Relaxed structures: CoNiCl6

A uniaxial stress strained CoNiCl6 along [0001]. Positive strain is tensile. The atoms and the rest of the lattice relaxed, so that the only stress is the imposed one.

CoNiCl6 (P-31m), +1% uniaxial strain along [0001], spin-polarized, relaxed in rev-vdW-DF2 (VASP):
{"group": "P-31m", "cell": {"a": 5.877, "c": 5.695}, "sites": [["Cl", "6k", 0, 0.3004, 0.258], ["Co", "1b", 0, 0, 0.5], ["Ni", "1a", 0, 0, 0]]}

CoNiCl6 (P-31m), +2% uniaxial strain along [0001], spin-polarized, relaxed in rev-vdW-DF2 (VASP):
{"group": "P-31m", "cell": {"a": 5.869, "c": 5.752}, "sites": [["Cl", "6k", 0, 0.2996, 0.2583], ["Co", "1b", 0, 0, 0.5], ["Ni", "1a", 0, 0, 0]]}

CoNiCl6 (P-31m), +3% uniaxial strain along [0001], spin-polarized, relaxed in rev-vdW-DF2 (VASP):
{"group": "P-31m", "cell": {"a": 5.862, "c": 5.808}, "sites": [["Cl", "6k", 0, 0.299, 0.2588], ["Co", "1b", 0, 0, 0.5], ["Ni", "1a", 0, 0, 0]]}

CoNiCl6 (P-31m), +3% uniaxial strain along [0001], other dimensions held, spin-polarized, relaxed in rev-vdW-DF2 (VASP):
{"group": "P-31m", "cell": {"a": 5.881, "c": 5.808}, "sites": [["Cl", "6k", 0, 0.2981, 0.2588], ["Co", "1b", 0, 0, 0.5], ["Ni", "1a", 0, 0, 0]]}
